Relaxed structures: Cu6In2BiSb

In Cu6In2BiSb, every In atom was replaced by Ga, Pd or Sn. Each began in the structure of Cu6In2BiSb, and the atoms and the lattice relaxed within its symmetry.

Cu6In2BiSb (P-6m2), unstable to distortion according to a learned potential, relaxed in LDA (GPAW):
{"group": "P-6m2", "cell": {"a": 4.349, "c": 10.289}, "sites": [["Bi", "1e", "2/3", "1/3", 0], ["Cu", "1a", 0, 0, 0], ["Cu", "1b", 0, 0, 0.5], ["Cu", "2h", "1/3", "2/3", 0.1341], ["Cu", "2h", "1/3", "2/3", 0.3739], ["In", "2g", 0, 0, 0.2507], ["Sb", "1f", "2/3", "1/3", 0.5]]}

Cu6In2BiSb (P-6m2), unstable to distortion according to a learned potential, relaxed in OFR2 (VASP):
{"group": "P-6m2", "cell": {"a": 4.414, "c": 10.451}, "sites": [["Bi", "1e", "2/3", "1/3", 0], ["Cu", "1a", 0, 0, 0], ["Cu", "1b", 0, 0, 0.5], ["Cu", "2h", "1/3", "2/3", 0.1347], ["Cu", "2h", "1/3", "2/3", 0.3735], ["In", "2g", 0, 0, 0.2507], ["Sb", "1f", "2/3", "1/3", 0.5]]}

Cu6In2BiSb (P-6m2), unstable to distortion according to a learned potential, relaxed in rSCAN (GPAW):
{"group": "P-6m2", "cell": {"a": 4.42, "c": 10.574}, "sites": [["Bi", "1e", "2/3", "1/3", 0], ["Cu", "1a", 0, 0, 0], ["Cu", "1b", 0, 0, 0.5], ["Cu", "2h", "1/3", "2/3", 0.1362], ["Cu", "2h", "1/3", "2/3", 0.3733], ["In", "2g", 0, 0, 0.2507], ["Sb", "1f", "2/3", "1/3", 0.5]]}

Cu6Ga2BiSb (P-6m2), unstable to distortion according to a learned potential, relaxed in PBEsol (VASP):
{"group": "P-6m2", "cell": {"a": 4.362, "c": 10.001}, "sites": [["Bi", "1e", "2/3", "1/3", 0], ["Cu", "1a", 0, 0, 0], ["Cu", "1b", 0, 0, 0.5], ["Cu", "2h", "1/3", "2/3", 0.1338], ["Cu", "2h", "1/3", "2/3", 0.3728], ["Ga", "2g", 0, 0, 0.2506], ["Sb", "1f", "2/3", "1/3", 0.5]]}

Cu6Ga2BiSb (P-6m2), unstable to distortion according to a learned potential, relaxed in LDA (GPAW):
{"group": "P-6m2", "cell": {"a": 4.305, "c": 9.88}, "sites": [["Bi", "1e", "2/3", "1/3", 0], ["Cu", "1a", 0, 0, 0], ["Cu", "1b", 0, 0, 0.5], ["Cu", "2h", "1/3", "2/3", 0.1338], ["Cu", "2h", "1/3", "2/3", 0.3728], ["Ga", "2g", 0, 0, 0.2506], ["Sb", "1f", "2/3", "1/3", 0.5]]}

Cu6Pd2BiSb (P-6m2), unstable to distortion according to a learned potential, relaxed in PBEsol (VASP):
{"group": "P-6m2", "cell": {"a": 4.303, "c": 9.982}, "sites": [["Bi", "1e", "2/3", "1/3", 0], ["Cu", "1a", 0, 0, 0], ["Cu", "1b", 0, 0, 0.5], ["Cu", "2h", "1/3", "2/3", 0.1335], ["Cu", "2h", "1/3", "2/3", 0.3736], ["Pd", "2g", 0, 0, 0.25], ["Sb", "1f", "2/3", "1/3", 0.5]]}

Cu6Pd2BiSb (P-6m2), unstable to distortion according to a learned potential, relaxed in LDA (GPAW):
{"group": "P-6m2", "cell": {"a": 4.247, "c": 9.871}, "sites": [["Bi", "1e", "2/3", "1/3", 0], ["Cu", "1a", 0, 0, 0], ["Cu", "1b", 0, 0, 0.5], ["Cu", "2h", "1/3", "2/3", 0.1339], ["Cu", "2h", "1/3", "2/3", 0.3733], ["Pd", "2g", 0, 0, 0.2501], ["Sb", "1f", "2/3", "1/3", 0.5]]}

Cu6Sn2BiSb (P-6m2), unstable to distortion according to a learned potential, relaxed in PBEsol (VASP):
{"group": "P-6m2", "cell": {"a": 4.425, "c": 10.539}, "sites": [["Bi", "1e", "2/3", "1/3", 0], ["Cu", "1a", 0, 0, 0], ["Cu", "1b", 0, 0, 0.5], ["Cu", "2h", "1/3", "2/3", 0.1361], ["Cu", "2h", "1/3", "2/3", 0.3744], ["Sb", "1f", "2/3", "1/3", 0.5], ["Sn", "2g", 0, 0, 0.2503]]}

Cu6Sn2BiSb (P-6m2), unstable to distortion according to a learned potential, relaxed in LDA (GPAW):
{"group": "P-6m2", "cell": {"a": 4.368, "c": 10.406}, "sites": [["Bi", "1e", "2/3", "1/3", 0], ["Cu", "1a", 0, 0, 0], ["Cu", "1b", 0, 0, 0.5], ["Cu", "2h", "1/3", "2/3", 0.1365], ["Cu", "2h", "1/3", "2/3", 0.3742], ["Sb", "1f", "2/3", "1/3", 0.5], ["Sn", "2g", 0, 0, 0.2504]]}

Cu6Sn2BiSb (P-6m2), unstable to distortion according to a learned potential, relaxed in OFR2 (VASP):
{"group": "P-6m2", "cell": {"a": 4.421, "c": 10.602}, "sites": [["Bi", "1e", "2/3", "1/3", 0], ["Cu", "1a", 0, 0, 0], ["Cu", "1b", 0, 0, 0.5], ["Cu", "2h", "1/3", "2/3", 0.1389], ["Cu", "2h", "1/3", "2/3", 0.374], ["Sb", "1f", "2/3", "1/3", 0.5], ["Sn", "2g", 0, 0, 0.2501]]}

Cu6Sn2BiSb (P-6m2), unstable to distortion according to a learned potential, relaxed in rSCAN (GPAW):
{"group": "P-6m2", "cell": {"a": 4.431, "c": 10.728}, "sites": [["Bi", "1e", "2/3", "1/3", 0], ["Cu", "1a", 0, 0, 0], ["Cu", "1b", 0, 0, 0.5], ["Cu", "2h", "1/3", "2/3", 0.1404], ["Cu", "2h", "1/3", "2/3", 0.3739], ["Sb", "1f", "2/3", "1/3", 0.5], ["Sn", "2g", 0, 0, 0.2502]]}

Cu6Pd2BiSb (P-6m2), held on the lattice of Cu6In2BiSb, relaxed in r2SCAN (VASP):
{"group": "P-6m2", "cell": {"a": 4.428, "c": 10.561}, "sites": [["Bi", "1e", "2/3", "1/3", 0], ["Cu", "1a", 0, 0, 0], ["Cu", "1b", 0, 0, 0.5], ["Cu", "2h", "1/3", "2/3", 0.1395], ["Cu", "2h", "1/3", "2/3", 0.3744], ["Pd", "2g", 0, 0, 0.2492], ["Sb", "1f", "2/3", "1/3", 0.5]]}

Cu6Pd2BiSb (P-6m2), held on the lattice of Cu6In2BiSb, relaxed in PBEsol (VASP):
{"group": "P-6m2", "cell": {"a": 4.413, "c": 10.415}, "sites": [["Bi", "1e", "2/3", "1/3", 0], ["Cu", "1a", 0, 0, 0], ["Cu", "1b", 0, 0, 0.5], ["Cu", "2h", "1/3", "2/3", 0.1369], ["Cu", "2h", "1/3", "2/3", 0.3741], ["Pd", "2g", 0, 0, 0.2495], ["Sb", "1f", "2/3", "1/3", 0.5]]}

Cu6Pd2BiSb (P-6m2), held on the lattice of Cu6In2BiSb, relaxed in LDA (GPAW):
{"group": "P-6m2", "cell": {"a": 4.349, "c": 10.29}, "sites": [["Bi", "1e", "2/3", "1/3", 0], ["Cu", "1a", 0, 0, 0], ["Cu", "1b", 0, 0, 0.5], ["Cu", "2h", "1/3", "2/3", 0.1377], ["Cu", "2h", "1/3", "2/3", 0.3737], ["Pd", "2g", 0, 0, 0.2497], ["Sb", "1f", "2/3", "1/3", 0.5]]}
